Relaxed structures: CaClI

A uniaxial stress strained CaClI along [001]. Positive strain is tensile. Indices refer to the conventional cell of the ordered crystal (C2/m). The atoms and the rest of the lattice relaxed, so that the only stress is the imposed one.

CaClI (C2/m), -3% uniaxial strain along [001], relaxed in HSE06+D3 (VASP):
{"group": "C2/m", "cell": {"a": 14.312, "b": 4.362, "c": 7.2, "beta": 109.69}, "sites": [["Ca", "4i", 0.2486, 0, 0.2606], ["Cl", "4i", 0.1519, 0.5, 0.3436], ["I", "4i", 0.1118, 0, 0.8215]]}

CaClI (C2/m), -3% uniaxial strain along [001], relaxed in rVV10 (our DFT code):
{"group": "C2/m", "cell": {"a": 13.798, "b": 4.362, "c": 7.12, "beta": 110.37}, "sites": [["Ca", "4i", 0.2476, 0.5, 0.2595], ["Cl", "4i", 0.146, 0, 0.3382], ["I", "4i", 0.1035, 0.5, 0.8123]]}

CaClI (C2/m), -3% uniaxial strain along [001], relaxed in r2SCAN+D3(BJ) (our DFT code):
{"group": "C2/m", "cell": {"a": 13.899, "b": 4.343, "c": 7.114, "beta": 109.35}, "sites": [["Ca", "4i", 0.2474, 0.5, 0.2596], ["Cl", "4i", 0.1484, 0, 0.3437], ["I", "4i", 0.1075, 0.5, 0.8188]]}

CaClI (C2/m), -3% uniaxial strain along [001], relaxed in PBEsol+D3 (SIESTA):
{"group": "C2/m", "cell": {"a": 13.456, "b": 4.293, "c": 6.953, "beta": 109.35}, "sites": [["Ca", "4i", 0.2457, 0, 0.2588], ["Cl", "4i", 0.1431, 0.5, 0.3412], ["I", "4i", 0.1038, 0, 0.8128]]}

CaClI (C2/m), -1.5% uniaxial strain along [001], relaxed in HSE06+D3 (VASP):
{"group": "C2/m", "cell": {"a": 14.313, "b": 4.348, "c": 7.311, "beta": 110.29}, "sites": [["Ca", "4i", 0.2487, 0, 0.2613], ["Cl", "4i", 0.1522, 0.5, 0.3447], ["I", "4i", 0.1124, 0, 0.8228]]}

CaClI (C2/m), -1.5% uniaxial strain along [001], relaxed in rVV10 (our DFT code):
{"group": "C2/m", "cell": {"a": 13.848, "b": 4.347, "c": 7.23, "beta": 111.42}, "sites": [["Ca", "4i", 0.2477, 0, 0.2601], ["Cl", "4i", 0.1463, 0.5, 0.3378], ["I", "4i", 0.1043, 0, 0.8118]]}

CaClI (C2/m), -1.5% uniaxial strain along [001], relaxed in r2SCAN+D3(BJ) (our DFT code):
{"group": "C2/m", "cell": {"a": 13.95, "b": 4.328, "c": 7.223, "beta": 110.41}, "sites": [["Ca", "4i", 0.2476, 0, 0.2602], ["Cl", "4i", 0.1488, 0.5, 0.3431], ["I", "4i", 0.1081, 0, 0.8181]]}

CaClI (C2/m), -1.5% uniaxial strain along [001], relaxed in PBEsol+D3 (SIESTA):
{"group": "C2/m", "cell": {"a": 13.486, "b": 4.277, "c": 7.06, "beta": 110.26}, "sites": [["Ca", "4i", 0.2461, 0, 0.2593], ["Cl", "4i", 0.1437, 0.5, 0.3412], ["I", "4i", 0.1042, 0, 0.8133]]}

CaClI (C2/m), +1.5% uniaxial strain along [001], relaxed in HSE06+D3 (VASP):
{"group": "C2/m", "cell": {"a": 14.529, "b": 4.321, "c": 7.534, "beta": 113.48}, "sites": [["Ca", "4i", 0.2492, 0.5, 0.2628], ["Cl", "4i", 0.1529, 0, 0.3388], ["I", "4i", 0.1137, 0.5, 0.8157]]}

CaClI (C2/m), +1.5% uniaxial strain along [001], relaxed in rVV10 (our DFT code):
{"group": "C2/m", "cell": {"a": 13.877, "b": 4.323, "c": 7.45, "beta": 112.83}, "sites": [["Ca", "4i", 0.2482, 0, 0.2616], ["Cl", "4i", 0.1472, 0.5, 0.3389], ["I", "4i", 0.1055, 0, 0.8137]]}

CaClI (C2/m), +1.5% uniaxial strain along [001], relaxed in r2SCAN+D3(BJ) (our DFT code):
{"group": "C2/m", "cell": {"a": 14.008, "b": 4.305, "c": 7.443, "beta": 112.09}, "sites": [["Ca", "4i", 0.2481, 0, 0.2617], ["Cl", "4i", 0.1497, 0.5, 0.3428], ["I", "4i", 0.1093, 0, 0.8185]]}

CaClI (C2/m), +1.5% uniaxial strain along [001], relaxed in PBEsol+D3 (SIESTA):
{"group": "C2/m", "cell": {"a": 13.696, "b": 4.25, "c": 7.274, "beta": 113.58}, "sites": [["Ca", "4i", 0.2486, 0, 0.2617], ["Cl", "4i", 0.1453, 0.5, 0.3333], ["I", "4i", 0.1047, 0, 0.8085]]}

CaClI (C2/m), +3% uniaxial strain along [001], relaxed in HSE06+D3 (VASP) (doubtful: two programs disagree under rVV10):
{"group": "C2/m", "cell": {"a": 14.489, "b": 4.312, "c": 7.646, "beta": 113.65}, "sites": [["Ca", "4i", 0.2493, 0, 0.2635], ["Cl", "4i", 0.1533, 0.5, 0.341], ["I", "4i", 0.1145, 0, 0.8186]]}

CaClI (C2/m), +3% uniaxial strain along [001], relaxed in rVV10 (our DFT code) (doubtful: two programs disagree under rVV10):
{"group": "C2/m", "cell": {"a": 13.902, "b": 4.313, "c": 7.561, "beta": 113.6}, "sites": [["Ca", "4i", 0.2483, 0, 0.2622], ["Cl", "4i", 0.1477, 0.5, 0.339], ["I", "4i", 0.1062, 0, 0.814]]}

CaClI (C2/m), +3% uniaxial strain along [001], relaxed in r2SCAN+D3(BJ) (our DFT code) (doubtful: two programs disagree under rVV10):
{"group": "C2/m", "cell": {"a": 14.043, "b": 4.295, "c": 7.552, "beta": 112.94}, "sites": [["Ca", "4i", 0.2484, 0, 0.2624], ["Cl", "4i", 0.1502, 0.5, 0.3425], ["I", "4i", 0.1101, 0, 0.8184]]}

CaClI (C2/m), +3% uniaxial strain along [001], relaxed in PBEsol+D3 (SIESTA):
{"group": "C2/m", "cell": {"a": 13.81, "b": 4.236, "c": 7.385, "beta": 115.32}, "sites": [["Ca", "4i", 0.25, 0, 0.2633], ["Cl", "4i", 0.1458, 0.5, 0.3288], ["I", "4i", 0.1049, 0, 0.8057]]}

CaClI (C2/m), +3% uniaxial strain along [001], other dimensions held, relaxed in HSE06+D3 (VASP):
{"group": "C2/m", "cell": {"a": 14.423, "b": 4.336, "c": 7.644, "beta": 111.86}, "sites": [["Ca", "4i", 0.2488, 0, 0.2633], ["Cl", "4i", 0.1543, 0.5, 0.3475], ["I", "4i", 0.1159, 0, 0.8263]]}

CaClI (C2/m), +3% uniaxial strain along [001], other dimensions held, relaxed in rVV10 (our DFT code):
{"group": "C2/m", "cell": {"a": 13.913, "b": 4.335, "c": 7.56, "beta": 112.66}, "sites": [["Ca", "4i", 0.248, 0, 0.2622], ["Cl", "4i", 0.1485, 0.5, 0.3422], ["I", "4i", 0.1073, 0, 0.8177]]}

CaClI (C2/m), +3% uniaxial strain along [001], other dimensions held, relaxed in r2SCAN+D3(BJ) (our DFT code):
{"group": "C2/m", "cell": {"a": 14.03, "b": 4.317, "c": 7.553, "beta": 111.82}, "sites": [["Ca", "4i", 0.2481, 0, 0.2624], ["Cl", "4i", 0.151, 0.5, 0.3466], ["I", "4i", 0.1112, 0, 0.8232]]}

CaClI (C2/m), +3% uniaxial strain along [001], other dimensions held, relaxed in PBEsol+D3 (SIESTA):
{"group": "C2/m", "cell": {"a": 13.615, "b": 4.263, "c": 7.381, "beta": 112.23}, "sites": [["Ca", "4i", 0.2475, 0, 0.2616], ["Cl", "4i", 0.1464, 0.5, 0.3422], ["I", "4i", 0.1067, 0, 0.8172]]}
